Relaxed structures: Pb7S4Se3

One point defect at a time was put into Pb7S4Se3: Se-on-S antisite (site 3 of 4); S vacancy (site 4 of 4); Se-on-Pb antisite (site 3 of 7). The perfect cell has 28 atoms. Its lattice was held, and the atoms relaxed.

Pb7S4Se3 (P1), relaxed in PBEsol:
28
Lattice="-0.4253 4.2383 4.2169 0.4253 4.2383 -4.2169 -21.0611 -2.1192 0.0092" pbc="T T T"
Pb -20.493 2.119 -4.004
S -17.513 2.119 -3.704
Pb -14.58 2.119 -3.41
S -11.645 2.119 -3.113
Pb -8.706 2.119 -2.817
Se -5.646 2.119 -2.508
Pb -2.641 2.119 -2.206
Se -20.697 0 -1.895
Se -20.697 4.238 -1.895
Pb -17.683 0 -1.593
Pb -17.683 4.238 -1.593
S -14.783 0 -1.3
S -14.783 4.238 -1.3
Pb -11.87 0 -1.007
Pb -11.87 4.238 -1.007
Se -8.848 0 -0.701
Se -8.848 4.239 -0.701
Pb -5.776 0 -0.391
Pb -5.776 4.238 -0.391
S -2.831 0 -0.095
S -2.831 4.239 -0.095
Pb -20.918 2.119 0.213
S -17.938 2.119 0.513
Pb -15.006 2.119 0.807
S -12.071 2.119 1.103
Pb -9.131 2.119 1.4
Se -6.071 2.119 1.709
Pb -3.067 2.119 2.011

A neutral Se-on-S antisite (site 3 of 4) in Pb7S4Se3 (P1), 28-atom cell, relaxed in PBEsol (doubtful: the cell, or its vacuum, may be too small for this result):
28
Lattice="-0.4253 4.2383 4.2169 0.4253 4.2383 -4.2169 -21.0611 -2.1192 0.0092" pbc="T T T"
Pb -20.511 2.119 -4.006
S -17.544 2.119 -3.708
Pb -14.653 2.119 -3.417
Se -11.636 2.12 -3.112
Pb -8.615 2.119 -2.808
Se -5.607 2.12 -2.505
Pb -2.62 2.119 -2.204
Se -20.693 0 -1.894
Se -20.703 4.238 -1.896
Pb -17.688 -0.001 -1.593
Pb -17.694 4.238 -1.593
S -14.797 0 -1.301
S -14.795 4.239 -1.301
Pb -11.87 0 -1.006
Pb -11.873 4.238 -1.006
Se -8.829 0 -0.7
Se -8.846 4.239 -0.701
Pb -5.771 0 -0.392
Pb -5.772 4.239 -0.391
S -2.828 0 -0.095
S -2.829 4.239 -0.095
Pb -20.915 2.119 0.213
S -17.943 2.119 0.512
Pb -15.002 2.119 0.808
S -12.075 2.119 1.103
Pb -9.143 2.119 1.399
Se -6.075 2.119 1.708
Pb -3.072 2.119 2.01

A neutral S vacancy (site 4 of 4) in Pb7S4Se3 (P1), 28-atom cell, relaxed in PBEsol (doubtful: the cell, or its vacuum, may be too small for this result):
27
Lattice="-0.4253 4.2383 4.2169 0.4253 4.2383 -4.2169 -21.0611 -2.1192 0.0092" pbc="T T T"
Pb -20.514 2.104 -3.963
S -17.53 2.113 -3.71
Pb -14.591 2.118 -3.398
S -11.647 2.114 -3.121
Pb -8.709 2.109 -2.797
Se -5.661 2.093 -2.452
Se -20.718 -0.03 -1.869
Se -20.736 4.251 -1.9
Pb -17.704 -0.011 -1.576
Pb -17.705 4.245 -1.577
S -14.791 -0.003 -1.307
S -14.794 4.243 -1.316
Pb -11.871 0 -0.993
Pb -11.848 4.24 -0.994
Se -8.849 -0.006 -0.687
Se -8.79 4.246 -0.705
Pb -5.783 -0.014 -0.319
Pb -5.684 4.25 -0.293
S -2.837 -0.04 -0.164
Pb -20.888 2.121 0.252
S -18.005 2.124 0.486
Pb -14.988 2.118 0.818
S -12.066 2.129 1.086
Pb -9.104 2.13 1.413
Se -6.037 2.135 1.733
Pb -3.063 2.541 1.795
Pb -3.085 6.016 1.886

A neutral Se-on-Pb antisite (site 3 of 7) in Pb7S4Se3 (P1), 28-atom cell, spin-polarized, relaxed in PBEsol (doubtful: the cell, or its vacuum, may be too small for this result):
28
Lattice="-0.4253 4.2383 4.2169 0.4253 4.2383 -4.2169 -21.0611 -2.1192 0.0092" pbc="T T T"
Pb 0.4 4.239 -4.03
S -16.974 2.118 -3.649
Se -14.643 2.118 -3.414
S -11.783 2.119 -3.127
Pb -8.84 2.119 -2.831
Se -5.695 2.12 -2.515
Pb -2.655 2.12 -2.208
Se -20.697 0.001 -1.894
Se -20.654 4.239 -1.89
Pb -17.531 -0.001 -1.576
Pb -17.603 4.238 -1.582
S -14.81 0 -1.3
S -14.761 4.234 -1.3
Pb -12.018 0 -1.021
Pb -11.905 4.238 -1.009
Se -8.875 0 -0.705
Se -8.837 4.238 -0.701
Pb -5.928 0.001 -0.408
Pb -5.795 4.239 -0.395
S -2.777 0.001 -0.091
S -2.817 4.239 -0.095
Pb -20.894 2.12 0.216
S -17.915 2.121 0.517
Pb -14.994 2.118 0.809
S -12.054 2.119 1.105
Pb -9.172 2.119 1.395
Se -6.044 2.12 1.71
Pb -3.07 2.12 2.01
